Relaxed structures: MgIn7

One point defect at a time was put into MgIn7: Mg-on-In antisite (next to 12 In); In vacancy (next to 10 In and 2 Mg); Mg interstitial. The perfect cell has 32 atoms. Its lattice was held, and the atoms relaxed.

A neutral Mg-on-In antisite (next to 12 In) in MgIn7 (Fm-3m), 32-atom cell, relaxed in r2SCAN:
{"group": "Pm-3m", "cell": {"a": 9.317}, "sites": [["In", "3d", 0, 0, 0.5], ["In", "12i", 0, 0.2507, 0.2507], ["In", "12j", 0.253, 0.253, 0.5], ["Mg", "1a", 0, 0, 0], ["Mg", "1b", 0.5, 0.5, 0.5], ["Mg", "3c", 0, 0.5, 0.5]]}

A neutral Mg-on-In antisite (next to 12 In) in MgIn7 (Fm-3m), 32-atom cell, relaxed in PBEsol:
{"group": "Pm-3m", "cell": {"a": 9.251}, "sites": [["In", "3d", 0, 0, 0.5], ["In", "12i", 0, 0.2506, 0.2506], ["In", "12j", 0.2525, 0.2525, 0.5], ["Mg", "1a", 0, 0, 0], ["Mg", "1b", 0.5, 0.5, 0.5], ["Mg", "3c", 0, 0.5, 0.5]]}

A neutral In vacancy (next to 10 In and 2 Mg) in MgIn7 (Fm-3m), 32-atom cell, relaxed in r2SCAN:
{"group": "Cmmm", "cell": {"a": 13.176, "b": 13.176, "c": 9.317}, "sites": [["In", "2a", 0, 0, 0], ["In", "2c", 0, 0.5, 0.5], ["In", "2d", 0, 0, 0.5], ["In", "4e", 0.25, 0.25, 0], ["In", "4f", 0.25, 0.25, 0.5], ["In", "4h", 0.2461, 0, 0.5], ["In", "4i", 0, 0.2649, 0], ["In", "16r", 0.1232, 0.1282, 0.2497], ["In", "16r", 0.124, 0.3807, 0.2437], ["Mg", "4g", 0.246, 0, 0], ["Mg", "4j", 0, 0.2552, 0.5]]}

A neutral In vacancy (next to 10 In and 2 Mg) in MgIn7 (Fm-3m), 32-atom cell, relaxed in PBEsol:
{"group": "Cmmm", "cell": {"a": 13.082, "b": 13.082, "c": 9.251}, "sites": [["In", "2a", 0, 0, 0], ["In", "2c", 0, 0.5, 0.5], ["In", "2d", 0, 0, 0.5], ["In", "4e", 0.25, 0.25, 0], ["In", "4f", 0.25, 0.25, 0.5], ["In", "4h", 0.2481, 0, 0.5], ["In", "4i", 0, 0.2607, 0], ["In", "16r", 0.1234, 0.3798, 0.2433], ["In", "16r", 0.124, 0.1272, 0.25], ["Mg", "4g", 0.2485, 0, 0], ["Mg", "4j", 0, 0.2538, 0.5]]}

A neutral Mg interstitial in MgIn7 (Fm-3m), 32-atom cell, relaxed in r2SCAN:
33
Lattice="0 -9.3167 0 0 0 9.3167 -9.3167 0 0" pbc="T T T"
In -4.658 -2.789 0.142
In -6.843 -4.609 2.157
In -2.474 -4.609 2.157
In -7.066 -9.295 2.253
In -2.251 -9.295 2.253
In 0 -6.939 2.279
In -4.658 -7.098 2.417
In 0 -2.43 2.435
In -4.658 -1.997 2.861
In -7.051 -6.928 4.559
In -2.266 -6.928 4.559
Mg 0 -4.742 4.574
In -4.658 -4.639 4.606
In 0 -0.015 4.586
Mg -4.658 -9.077 4.664
In -7.059 -2.404 4.66
In -2.258 -2.404 4.66
Mg -4.658 -2.208 6.612
In -4.658 -6.983 6.706
In 0 -6.926 6.803
In 0 -2.445 6.771
In -6.972 -0.018 6.815
In -2.345 -0.018 6.815
In -6.868 -4.593 7.047
In -2.449 -4.593 7.047
In -4.658 -9.071 9.141
Mg 0 -9.097 9.097
In -7.157 -7.065 9.187
In -2.16 -7.065 9.187
Mg -4.658 -5.554 9.242
In -7.475 -2.098 9.22
In -1.842 -2.098 9.22
In 0 -4.682 9.272

A neutral Mg interstitial in MgIn7 (Fm-3m), 32-atom cell, relaxed in PBEsol:
33
Lattice="0 -9.2506 0 0 0 9.2506 -9.2506 0 0" pbc="T T T"
In -4.625 -2.863 0.091
In -6.789 -4.558 2.117
In -2.461 -4.558 2.117
In -7.008 -9.22 2.249
In -2.243 -9.22 2.249
In 0 -6.858 2.273
In -4.625 -7.044 2.428
In 0 -2.38 2.396
In -4.625 -1.999 2.781
In -6.999 -6.849 4.535
In -2.251 -6.849 4.535
Mg 0 -4.667 4.545
In 0 -9.234 4.554
Mg -4.625 -9.045 4.616
In -4.625 -4.606 4.572
In -7.006 -2.371 4.613
In -2.245 -2.371 4.613
Mg -4.625 -2.18 6.556
In -4.625 -6.977 6.662
In 0 -2.397 6.726
In 0 -6.861 6.766
In -6.93 -0.006 6.777
In -2.32 -0.006 6.777
In -6.803 -4.56 7.008
In -2.448 -4.56 7.008
In -4.625 -9.066 9.122
Mg 0 -9.056 9.077
In -7.118 -7.034 9.132
In -2.132 -7.034 9.132
In -7.393 -2.08 9.15
In -1.857 -2.08 9.15
Mg -4.625 -5.593 9.18
In 0 -4.643 9.191
